Computed properties of La2FeIr4Si3 (P-4m2)

This crystal was built from La2FeIr4Ge3 (P-4m2) by replacing Ge by Si.

Method
PBEsol: plane-wave DFT (our DFT code), gave the structure
HSE06: hybrid DFT (our DFT code), relaxed for itself
PET-OMat-S: machine-learned potential, relaxed for itself
r2SCAN: meta-GGA DFT (our DFT code), relaxed for itself

Computing times, on virtual CPUs of a shared AMD EPYC server
Method | k-points | One run
PBEsol (our DFT code) | 8×8×3 | 69 s on 1 CPU
r2SCAN (our DFT code) | 8×8×3 | 77 s on 1 CPU
mBEEF (VASP) | 8×8×3 | not given
HSE06 (our DFT code) | 8×8×3 | 1.7 min on 8 CPUs
PET-OMat-S | n/a | under 1 s on 1 CPU
PBEsol+DMFT (w2dynamics) | 8×8×4 | not given
One run is the wall time to compute the 10-atom cell from scratch, at fixed geometry with those k-points, plus any analysis of its bands, orbitals and charges, which differs between methods. DMFT's k-points and times are for primitive cells, which can have fewer atoms, and one run covers its bands and all the iterations of its loop.

HSE06 tends to make a metal's bands too wide and its moments too large, so a GGA is often nearer to measurement. The density of states is a broadened average over interpolated bands, and can be 20% or more from the value at the Fermi level itself. Bulk La2FeIr4Si3 was computed with parallel spins. At its relaxed geometry under PBEsol, the lower of two antiparallel starts ends about 15 meV per magnetic atom lower, so the moment, gap and stability given are not the ground state's.

Structure
The crystal is tetragonal (P-4m2). Its primitive cell in POSCAR format:
La2FeIr4Si3
1.0
4.1425 0 0
0 4.1425 0
0 0 10.017
Fe Si La Ir
1 3 2 4
Direct
0 0 0
0.5 0.5 0
0 0.5 0.6267
0.5 0 0.3733
0 0.5 0.2441
0.5 0 0.7559
0.5 0.5 0.5
0 0 0.5
0 0.5 0.8691
0.5 0 0.1309

Properties
Property | Method and value
Formation energy (eV/atom) | PBEsol gives −0.879, HSE06 gives −1.022, PET-OMat-S gives −0.887, r2SCAN gives −0.959
Spin moment per atom (μB) | PBEsol gives 0.22, HSE06 gives 0.27, r2SCAN gives 0.26
Volume per atom (Å³) | PBEsol gives 17.19, HSE06 gives 17.53, PET-OMat-S gives 17.74, r2SCAN gives 17.64
Bulk modulus (GPa) | PBEsol gives 178, PET-OMat-S gives 151, r2SCAN gives 172
Density of states at E_F (states/eV per atom) | PBEsol gives 0.54, HSE06 gives 0.41, r2SCAN gives 0.56
Shear modulus (GPa) | PBEsol gives 72, PET-OMat-S gives 62, r2SCAN gives 70

It has no band gap in PBEsol. It has none in HSE06 either. Dynamical mean-field theory (PBEsol+DMFT in w2dynamics; U = 6.6 eV and J = 0.82 eV on Fe d; no 4f states) describes the paramagnet at 600 K. Such results depend on U and J. The paramagnet is a bad metal, in which d electrons of Fe scatter too strongly to form quasiparticles, so it has no mass enhancement. It has unscreened d moments of up to 2.0 μB.

Stability
At 0 K, PBEsol finds no imaginary vibration at the zone centre.